Crystal record: WMn22B6 (F-43m)

The starting structure is that of WFe22B6 (F-43m), with Fe replaced by Mn.

Method
VASP relaxed the atoms and the lattice in PBE, with PBE PAW potentials (B, Mn_pv, W_sv), a 520 eV cutoff, Gaussian smearing of 0.1 eV and 4×4×4 k-points along the computed cell's own vectors. The spins are collinear and spin–orbit coupling is left out, so no moment has an orbital part. An atom's moment is the part within a sphere round it, so the atoms' moments needn't add up to the cell's. In a test, such moments on V to Ni lay typically 0.2 to 0.4 μB from measured ordered moments.

Computing times, on virtual CPUs of a shared Intel Xeon server
Method | k-points | Work | Runs | Total CPU time
PBE (VASP) | 4×4×4 | 1 cell of 29 atoms, relaxed | 3 | 2.4 h
A total includes any relaxation, mostly from another method's geometry, and further runs for band edges, spin states, other properties or references, whose cells and meshes can differ.

The PBE formation energy is against the pure elements, each relaxed by the same method, and has no fitted corrections. In a test on known compounds, such values lay typically 0.05 eV per atom from measured enthalpies, and over 0.18 in one case of ten. It doesn't show whether the crystal is stable against other compounds.

Structure
The crystal is cubic (F-43m). Its 29-atom cell in POSCAR format:
WMn22B6
1.0
0 5.2693 5.2693
5.2693 0 5.2693
5.2693 5.2693 0
B Mn W
6 22 1
Direct
0.2729 0.2729 0.7271
0.7271 0.2729 0.7271
0.7271 0.2729 0.2729
0.7271 0.7271 0.2729
0.2729 0.7271 0.2729
0.2729 0.7271 0.7271
0 0 0
0.6553 0.345 0.9999
0.9999 0.345 0.9999
0.9999 0.345 0.6553
0.9999 0.9999 0.345
0.6553 0.9999 0.345
0.9999 0.6553 0.345
0.9999 0.9999 0.6553
0.9999 0.6553 0.9999
0.6553 0.9999 0.9999
0.345 0.6553 0.9999
0.345 0.9999 0.6553
0.345 0.9999 0.9999
0.6217 0.1349 0.6217
0.6217 0.6217 0.1349
0.6217 0.6217 0.6217
0.1349 0.6217 0.6217
0.3844 0.8469 0.3844
0.3844 0.3844 0.8469
0.3844 0.3844 0.3844
0.8469 0.3844 0.3844
0.75 0.75 0.75
0.25 0.25 0.25

Spin moments in μB, in the same order of atoms:
PBE: −0.06 −0.06 −0.06 −0.06 −0.06 −0.06 2.62 0.67 0.67 0.67 0.67 0.67 0.67 0.67 0.67 0.67 0.67 0.67 0.67 1.31 1.31 1.31 1.31 0.80 0.80 0.80 0.80 −1.82 −0.30

Results
Property | Method and value
Net spin moment of the 29-atom cell | PBE gives 16.76 μB
Formation energy | PBE gives −0.223 eV/atom
Volume | PBE gives 10.09 Å³ per atom

In PBE the state given has antiparallel spins that don't cancel, and no gap or one of under 0.1 eV. Its spins started with sizes of 4 μB on Mn. The crystal was relaxed from a start with parallel spins. No other order was tried, so the true one is left open. The relaxation kept the symmetry of the atoms and their starting spins. Any distortions of under 0.02 Å were then averaged out.